Relaxed structures: Sc2Rh4InAl

In Sc2Rh4InAl, a fraction x of the In atoms was replaced by Tl. Every composition used one cell of 16 atoms with 2 of these sites, and the atoms and the lattice relaxed.

Sc2Rh4InAl (P4/mmm), relaxed in r2SCAN (our DFT code):
{"group": "P4/mmm", "cell": {"a": 4.436, "c": 6.325}, "sites": [["Al", "1c", 0.5, 0.5, 0], ["In", "1b", 0, 0, 0.5], ["Rh", "4i", 0, 0.5, 0.2389], ["Sc", "1a", 0, 0, 0], ["Sc", "1d", 0.5, 0.5, 0.5]]}

Sc2Rh4InAl (P4/mmm), relaxed in PBEsol (our DFT code):
{"group": "P4/mmm", "cell": {"a": 4.409, "c": 6.293}, "sites": [["Al", "1c", 0.5, 0.5, 0], ["In", "1b", 0, 0, 0.5], ["Rh", "4i", 0, 0.5, 0.2389], ["Sc", "1a", 0, 0, 0], ["Sc", "1d", 0.5, 0.5, 0.5]]}

Sc2Rh4InAl (P4/mmm), relaxed in BEEF-vdW (VASP):
{"group": "P4/mmm", "cell": {"a": 4.481, "c": 6.404}, "sites": [["Al", "1c", 0.5, 0.5, 0], ["In", "1b", 0, 0, 0.5], ["Rh", "4i", 0, 0.5, 0.2382], ["Sc", "1a", 0, 0, 0], ["Sc", "1d", 0.5, 0.5, 0.5]]}

Sc2Rh4InAl (P4/mmm), relaxed in HSE06 (our DFT code):
{"group": "P4/mmm", "cell": {"a": 4.429, "c": 6.309}, "sites": [["Al", "1c", 0.5, 0.5, 0], ["In", "1b", 0, 0, 0.5], ["Rh", "4i", 0, 0.5, 0.2391], ["Sc", "1a", 0, 0, 0], ["Sc", "1d", 0.5, 0.5, 0.5]]}

Sc4Rh8TlInAl2 (I4/mmm), relaxed in PBEsol (our DFT code):
{"group": "I4/mmm", "cell": {"a": 6.24, "c": 12.657}, "sites": [["Al", "4d", 0, 0.5, 0.25], ["In", "2b", 0, 0, 0.5], ["Rh", "16m", 0.2475, 0.2475, 0.3683], ["Sc", "4c", 0, 0.5, 0], ["Sc", "4e", 0, 0, 0.2484], ["Tl", "2a", 0, 0, 0]]}

Sc4Rh8TlInAl2 (I4/mmm), relaxed in BEEF-vdW (VASP):
{"group": "I4/mmm", "cell": {"a": 6.343, "c": 12.897}, "sites": [["Al", "4d", 0, 0.5, 0.25], ["In", "2b", 0, 0, 0.5], ["Rh", "16m", 0.2473, 0.2473, 0.3678], ["Sc", "4c", 0, 0.5, 0], ["Sc", "4e", 0, 0, 0.2484], ["Tl", "2a", 0, 0, 0]]}

Sc4Rh8TlInAl2 (I4/mmm), relaxed in HSE06 (our DFT code):
{"group": "I4/mmm", "cell": {"a": 6.27, "c": 12.675}, "sites": [["Al", "4d", 0, 0.5, 0.25], ["In", "2b", 0, 0, 0.5], ["Rh", "16m", 0.2477, 0.2477, 0.3684], ["Sc", "4c", 0, 0.5, 0], ["Sc", "4e", 0, 0, 0.2486], ["Tl", "2a", 0, 0, 0]]}

Sc2Rh4TlAl (P4/mmm), relaxed in PBEsol (our DFT code):
{"group": "P4/mmm", "cell": {"a": 4.409, "c": 6.382}, "sites": [["Al", "1c", 0.5, 0.5, 0], ["Rh", "4i", 0, 0.5, 0.234], ["Sc", "1a", 0, 0, 0], ["Sc", "1d", 0.5, 0.5, 0.5], ["Tl", "1b", 0, 0, 0.5]]}

Sc2Rh4TlAl (P4/mmm), relaxed in BEEF-vdW (VASP):
{"group": "P4/mmm", "cell": {"a": 4.482, "c": 6.513}, "sites": [["Al", "1c", 0.5, 0.5, 0], ["Rh", "4i", 0, 0.5, 0.2326], ["Sc", "1a", 0, 0, 0], ["Sc", "1d", 0.5, 0.5, 0.5], ["Tl", "1b", 0, 0, 0.5]]}

Sc2Rh4TlAl (P4/mmm), relaxed in HSE06 (our DFT code):
{"group": "P4/mmm", "cell": {"a": 4.434, "c": 6.378}, "sites": [["Al", "1c", 0.5, 0.5, 0], ["Rh", "4i", 0, 0.5, 0.2345], ["Sc", "1a", 0, 0, 0], ["Sc", "1d", 0.5, 0.5, 0.5], ["Tl", "1b", 0, 0, 0.5]]}
